Relaxed structures: WMoSe3Te

In WMoSe3Te, every Mo atom was replaced by Ti, V or Re. Each began in the structure of WMoSe3Te, and the atoms and the lattice relaxed within its symmetry.

WMoSe3Te (P3m1), relaxed in r2SCAN+D3(BJ) (our DFT code):
{"group": "P3m1", "cell": {"a": 3.352, "c": 26.682}, "sites": [["Mo", "1a", 0, 0, 0.4877], ["Mo", "1b", "1/3", "2/3", 0.7441], ["Se", "1a", 0, 0, 0.1833], ["Se", "1a", 0, 0, 0.3066], ["Se", "1b", "1/3", "2/3", 0.0631], ["Se", "1b", "1/3", "2/3", 0.4263], ["Se", "1b", "1/3", "2/3", 0.5492], ["Se", "1b", "1/3", "2/3", 0.9398], ["Te", "1a", 0, 0, 0.6742], ["Te", "1a", 0, 0, 0.814], ["W", "1a", 0, 0, 0.0015], ["W", "1b", "1/3", "2/3", 0.2449]]}

WMoSe3Te (P3m1), relaxed in rVV10 (our DFT code):
{"group": "P3m1", "cell": {"a": 3.41, "c": 26.898}, "sites": [["Mo", "1a", 0, 0, 0.4874], ["Mo", "1b", "1/3", "2/3", 0.7442], ["Se", "1a", 0, 0, 0.1826], ["Se", "1a", 0, 0, 0.3072], ["Se", "1b", "1/3", "2/3", 0.0641], ["Se", "1b", "1/3", "2/3", 0.4253], ["Se", "1b", "1/3", "2/3", 0.5494], ["Se", "1b", "1/3", "2/3", 0.9395], ["Te", "1a", 0, 0, 0.6736], ["Te", "1a", 0, 0, 0.8147], ["W", "1a", 0, 0, 0.0019], ["W", "1b", "1/3", "2/3", 0.2449]]}

WMoSe3Te (P3m1), relaxed in vdW-DF3-opt2 (Quantum ESPRESSO):
{"group": "P3m1", "cell": {"a": 3.356, "c": 26.633}, "sites": [["Mo", "1a", 0, 0, 0.4877], ["Mo", "1b", "1/3", "2/3", 0.744], ["Se", "1a", 0, 0, 0.1825], ["Se", "1a", 0, 0, 0.3074], ["Se", "1b", "1/3", "2/3", 0.064], ["Se", "1b", "1/3", "2/3", 0.4256], ["Se", "1b", "1/3", "2/3", 0.5499], ["Se", "1b", "1/3", "2/3", 0.939], ["Te", "1a", 0, 0, 0.6729], ["Te", "1a", 0, 0, 0.8151], ["W", "1a", 0, 0, 0.0015], ["W", "1b", "1/3", "2/3", 0.245]]}

WMoSe3Te (P3m1), relaxed in optB86b-vdW (VASP):
{"group": "P3m1", "cell": {"a": 3.353, "c": 26.7}, "sites": [["Mo", "1a", 0, 0, 0.488], ["Mo", "1b", "1/3", "2/3", 0.7441], ["Se", "1a", 0, 0, 0.1825], ["Se", "1a", 0, 0, 0.3073], ["Se", "1b", "1/3", "2/3", 0.0636], ["Se", "1b", "1/3", "2/3", 0.4259], ["Se", "1b", "1/3", "2/3", 0.5501], ["Se", "1b", "1/3", "2/3", 0.9388], ["Te", "1a", 0, 0, 0.6735], ["Te", "1a", 0, 0, 0.8147], ["W", "1a", 0, 0, 0.0012], ["W", "1b", "1/3", "2/3", 0.2449]]}

WMoSe3Te (P3m1), relaxed in HSE06+D3(BJ) (our DFT code):
{"group": "P3m1", "cell": {"a": 3.282, "c": 25.527}, "sites": [["Mo", "1a", 0, 0, 0.4886], ["Mo", "1b", "1/3", "2/3", 0.7441], ["Se", "1a", 0, 0, 0.1802], ["Se", "1a", 0, 0, 0.3095], ["Se", "1b", "1/3", "2/3", 0.0653], ["Se", "1b", "1/3", "2/3", 0.4245], ["Se", "1b", "1/3", "2/3", 0.5528], ["Se", "1b", "1/3", "2/3", 0.9359], ["Te", "1a", 0, 0, 0.6713], ["Te", "1a", 0, 0, 0.817], ["W", "1a", 0, 0, 0.0007], ["W", "1b", "1/3", "2/3", 0.2448]]}

WTiSe3Te (P3m1), relaxed in r2SCAN+D3(BJ) (our DFT code):
{"group": "P3m1", "cell": {"a": 3.412, "c": 26.549}, "sites": [["Se", "1a", 0, 0, 0.1839], ["Se", "1a", 0, 0, 0.3063], ["Se", "1b", "1/3", "2/3", 0.0638], ["Se", "1b", "1/3", "2/3", 0.4261], ["Se", "1b", "1/3", "2/3", 0.5477], ["Se", "1b", "1/3", "2/3", 0.9414], ["Te", "1a", 0, 0, 0.6725], ["Te", "1a", 0, 0, 0.815], ["Ti", "1a", 0, 0, 0.4867], ["Ti", "1b", "1/3", "2/3", 0.7436], ["W", "1a", 0, 0, 0.0025], ["W", "1b", "1/3", "2/3", 0.2451]]}

WTiSe3Te (P3m1), relaxed in vdW-DF3-opt2 (Quantum ESPRESSO):
{"group": "P3m1", "cell": {"a": 3.401, "c": 26.534}, "sites": [["Se", "1a", 0, 0, 0.1836], ["Se", "1a", 0, 0, 0.3077], ["Se", "1b", "1/3", "2/3", 0.065], ["Se", "1b", "1/3", "2/3", 0.4254], ["Se", "1b", "1/3", "2/3", 0.5483], ["Se", "1b", "1/3", "2/3", 0.9408], ["Te", "1a", 0, 0, 0.6702], ["Te", "1a", 0, 0, 0.8158], ["Ti", "1a", 0, 0, 0.4866], ["Ti", "1b", "1/3", "2/3", 0.7429], ["W", "1a", 0, 0, 0.0028], ["W", "1b", "1/3", "2/3", 0.2456]]}

WTiSe3Te (P3m1), relaxed in HSE06+D3(BJ) (our DFT code):
{"group": "P3m1", "cell": {"a": 3.341, "c": 25.497}, "sites": [["Se", "1a", 0, 0, 0.1809], ["Se", "1a", 0, 0, 0.3088], ["Se", "1b", "1/3", "2/3", 0.066], ["Se", "1b", "1/3", "2/3", 0.4243], ["Se", "1b", "1/3", "2/3", 0.5505], ["Se", "1b", "1/3", "2/3", 0.9381], ["Te", "1a", 0, 0, 0.6702], ["Te", "1a", 0, 0, 0.818], ["Ti", "1a", 0, 0, 0.4872], ["Ti", "1b", "1/3", "2/3", 0.744], ["W", "1a", 0, 0, 0.002], ["W", "1b", "1/3", "2/3", 0.2448]]}

WVSe3Te (P3m1), spin-polarized, relaxed in r2SCAN+D3(BJ) (our DFT code):
{"group": "P3m1", "cell": {"a": 3.365, "c": 26.438}, "sites": [["Se", "1a", 0, 0, 0.184], ["Se", "1a", 0, 0, 0.3081], ["Se", "1b", "1/3", "2/3", 0.063], ["Se", "1b", "1/3", "2/3", 0.429], ["Se", "1b", "1/3", "2/3", 0.5477], ["Se", "1b", "1/3", "2/3", 0.9389], ["Te", "1a", 0, 0, 0.6745], ["Te", "1a", 0, 0, 0.8114], ["V", "1a", 0, 0, 0.4883], ["V", "1b", "1/3", "2/3", 0.743], ["W", "1a", 0, 0, 0.0009], ["W", "1b", "1/3", "2/3", 0.246]]}

WVSe3Te (P3m1), spin-polarized, relaxed in rVV10 (our DFT code):
{"group": "P3m1", "cell": {"a": 3.412, "c": 26.685}, "sites": [["Se", "1a", 0, 0, 0.1834], ["Se", "1a", 0, 0, 0.3089], ["Se", "1b", "1/3", "2/3", 0.0642], ["Se", "1b", "1/3", "2/3", 0.4281], ["Se", "1b", "1/3", "2/3", 0.5478], ["Se", "1b", "1/3", "2/3", 0.9386], ["Te", "1a", 0, 0, 0.6737], ["Te", "1a", 0, 0, 0.812], ["V", "1a", 0, 0, 0.4878], ["V", "1b", "1/3", "2/3", 0.7428], ["W", "1a", 0, 0, 0.0014], ["W", "1b", "1/3", "2/3", 0.2461]]}

WVSe3Te (P3m1), spin-polarized, relaxed in HSE06+D3(BJ) (our DFT code):
{"group": "P3m1", "cell": {"a": 3.3, "c": 25.309}, "sites": [["Se", "1a", 0, 0, 0.181], ["Se", "1a", 0, 0, 0.311], ["Se", "1b", "1/3", "2/3", 0.0652], ["Se", "1b", "1/3", "2/3", 0.4274], ["Se", "1b", "1/3", "2/3", 0.5506], ["Se", "1b", "1/3", "2/3", 0.9352], ["Te", "1a", 0, 0, 0.6719], ["Te", "1a", 0, 0, 0.8142], ["V", "1a", 0, 0, 0.489], ["V", "1b", "1/3", "2/3", 0.7431], ["W", "1a", 0, 0, 0.0002], ["W", "1b", "1/3", "2/3", 0.2459]]}

WReSe3Te (P3m1), spin-polarized, unstable to distortion according to a learned potential, relaxed in r2SCAN+D3(BJ) (our DFT code):
{"group": "P3m1", "cell": {"a": 3.351, "c": 26.544}, "sites": [["Re", "1a", 0, 0, 0.4878], ["Re", "1b", "1/3", "2/3", 0.7427], ["Se", "1a", 0, 0, 0.1842], ["Se", "1a", 0, 0, 0.3082], ["Se", "1b", "1/3", "2/3", 0.0636], ["Se", "1b", "1/3", "2/3", 0.4279], ["Se", "1b", "1/3", "2/3", 0.548], ["Se", "1b", "1/3", "2/3", 0.9396], ["Te", "1a", 0, 0, 0.6719], ["Te", "1a", 0, 0, 0.813], ["W", "1a", 0, 0, 0.0016], ["W", "1b", "1/3", "2/3", 0.2462]]}

WReSe3Te (P3m1), spin-polarized, unstable to distortion according to a learned potential, relaxed in rVV10 (our DFT code):
{"group": "P3m1", "cell": {"a": 3.406, "c": 26.777}, "sites": [["Re", "1a", 0, 0, 0.4871], ["Re", "1b", "1/3", "2/3", 0.7428], ["Se", "1a", 0, 0, 0.1836], ["Se", "1a", 0, 0, 0.3089], ["Se", "1b", "1/3", "2/3", 0.0648], ["Se", "1b", "1/3", "2/3", 0.4269], ["Se", "1b", "1/3", "2/3", 0.5483], ["Se", "1b", "1/3", "2/3", 0.9394], ["Te", "1a", 0, 0, 0.6706], ["Te", "1a", 0, 0, 0.8138], ["W", "1a", 0, 0, 0.0022], ["W", "1b", "1/3", "2/3", 0.2463]]}

WReSe3Te (P3m1), spin-polarized, unstable to distortion according to a learned potential, relaxed in optB86b-vdW (VASP):
{"group": "P3m1", "cell": {"a": 3.335, "c": 26.619}, "sites": [["Re", "1a", 0, 0, 0.488], ["Re", "1b", "1/3", "2/3", 0.7424], ["Se", "1a", 0, 0, 0.1835], ["Se", "1a", 0, 0, 0.3093], ["Se", "1b", "1/3", "2/3", 0.0644], ["Se", "1b", "1/3", "2/3", 0.4269], ["Se", "1b", "1/3", "2/3", 0.5501], ["Se", "1b", "1/3", "2/3", 0.9386], ["Te", "1a", 0, 0, 0.6696], ["Te", "1a", 0, 0, 0.8142], ["W", "1a", 0, 0, 0.0015], ["W", "1b", "1/3", "2/3", 0.2464]]}

WVSe3Te (P3m1), held on the lattice of WMoSe3Te, spin-polarized, relaxed in r2SCAN+D3(BJ) (our DFT code):
{"group": "P3m1", "cell": {"a": 3.352, "c": 26.682}, "sites": [["Se", "1a", 0, 0, 0.1843], ["Se", "1a", 0, 0, 0.3077], ["Se", "1b", "1/3", "2/3", 0.0625], ["Se", "1b", "1/3", "2/3", 0.4295], ["Se", "1b", "1/3", "2/3", 0.5474], ["Se", "1b", "1/3", "2/3", 0.9392], ["Te", "1a", 0, 0, 0.6748], ["Te", "1a", 0, 0, 0.8111], ["V", "1a", 0, 0, 0.4884], ["V", "1b", "1/3", "2/3", 0.743], ["W", "1a", 0, 0, 0.0009], ["W", "1b", "1/3", "2/3", 0.246]]}

WVSe3Te (P3m1), held on the lattice of WMoSe3Te, spin-polarized, relaxed in rVV10 (our DFT code):
{"group": "P3m1", "cell": {"a": 3.41, "c": 26.9}, "sites": [["Se", "1a", 0, 0, 0.1837], ["Se", "1a", 0, 0, 0.3084], ["Se", "1b", "1/3", "2/3", 0.0638], ["Se", "1b", "1/3", "2/3", 0.4284], ["Se", "1b", "1/3", "2/3", 0.5473], ["Se", "1b", "1/3", "2/3", 0.9391], ["Te", "1a", 0, 0, 0.6741], ["Te", "1a", 0, 0, 0.8117], ["V", "1a", 0, 0, 0.4878], ["V", "1b", "1/3", "2/3", 0.7429], ["W", "1a", 0, 0, 0.0014], ["W", "1b", "1/3", "2/3", 0.246]]}

WVSe3Te (P3m1), held on the lattice of WMoSe3Te, spin-polarized, relaxed in HSE06+D3(BJ) (our DFT code):
{"group": "P3m1", "cell": {"a": 3.282, "c": 25.541}, "sites": [["Se", "1a", 0, 0, 0.1812], ["Se", "1a", 0, 0, 0.3106], ["Se", "1b", "1/3", "2/3", 0.0649], ["Se", "1b", "1/3", "2/3", 0.4278], ["Se", "1b", "1/3", "2/3", 0.5504], ["Se", "1b", "1/3", "2/3", 0.9355], ["Te", "1a", 0, 0, 0.6721], ["Te", "1a", 0, 0, 0.8141], ["V", "1a", 0, 0, 0.4891], ["V", "1b", "1/3", "2/3", 0.7431], ["W", "1a", 0, 0, 0.0002], ["W", "1b", "1/3", "2/3", 0.2459]]}
